Relaxed structures: MoReS2Se2

In a sheet of MoReS2Se2, every Mo atom was replaced by Ti, Sn or W. Each began in the structure of MoReS2Se2, and the atoms and the in-plane lattice relaxed within its symmetry.

A sheet of TiReS2Se2, relaxed in PBE (VASP):
6
Lattice="5.7483 0 0 0 3.2737 0 0 0 16.4646" pbc="T T F"
Se 0.915 1.637 6.476
S 3.84 0 6.665
Re 5.722 0 8.148
Ti 2.928 1.637 8.142
S 0.935 1.637 9.597
Se 3.862 0 9.87

A sheet of SnReS2Se2, relaxed in PBE (VASP):
6
Lattice="6.5034 0 0 0 3.3457 0 0 0 16.5247" pbc="T T F"
Se 0.886 1.673 6.535
S 4.593 0 6.663
Sn 3.205 1.673 8.149
Re 6.418 0 8.193
S 0.907 1.673 9.598
Se 4.585 0 9.933

A sheet of WReS2Se2, relaxed in PBE (VASP):
6
Lattice="5.6503 0 0 0 3.2048 0 0 0 16.5034" pbc="T T F"
Se 0.957 1.602 6.511
S 3.758 0 6.561
Re 5.503 0 8.173
W 2.959 1.602 8.173
S 0.953 1.602 9.604
Se 3.761 0 9.989
